Trigonal InZnAsO from first principles

InZnAsO was modelled from YZnAsO (R-3m) by replacing Y by La, then replacing La by In.

Method
We optimised the atoms and lattice with plane-wave PBEsol in our DFT code, keeping the symmetry. We then ran the hybrid HSE06 (our DFT code) on the result. For comparison we relaxed it with the machine-learned potential SevenNet-0.

Computing times, on virtual CPUs of a shared AMD EPYC server
Method | k-points | One run
PBEsol (our DFT code) | 11×11×11 | 93 s on 1 CPU
r2SCAN (VASP) | 11×11×11 | not given
HSE06 (our DFT code) | 10×10×10 | 3.4 min on 16 CPUs
SevenNet-0 | n/a | under 1 s on 1 CPU
One run is the wall time to compute the 8-atom cell from scratch, at fixed geometry with those k-points, plus any analysis of its bands, orbitals and charges, which differs between methods.

A machine-learned potential finds that this structure, once disturbed, distorts and gains at least 89 meV per atom. HSE06 tends to make a metal's bands too wide and its moments too large, so a GGA is often nearer to measurement. The density of states is a broadened average over interpolated bands, and can be 20% or more from the value at the Fermi level itself.

Structure
{"space_group": "R-3m (No. 166, hexagonal axes)", "abc_angstrom": [3.845, 3.845, 31.001], "angles": [90, 90, 120], "sites": [["O", "6c", 0, 0, 0.1941], ["Zn", "6c", 0, 0, 0.308], ["As", "6c", 0, 0, 0.392], ["In", "6c", 0, 0, 0.1235]]}

Properties
Property | PBEsol | HSE06 | SevenNet-0
Formation energy (eV/atom) | −0.592 | n/a | −0.682
Volume per atom (Å³) | 16.54 | n/a | 17.58
Bulk modulus (GPa) | n/a | n/a | 83
Density of states at E_F (states/eV per atom) | 0.22 | 0.15 | n/a

It has no band gap in PBEsol. It has none in HSE06 either.

Stability
At 0 K, SevenNet-0 finds no imaginary vibration in a supercell of 32 atoms.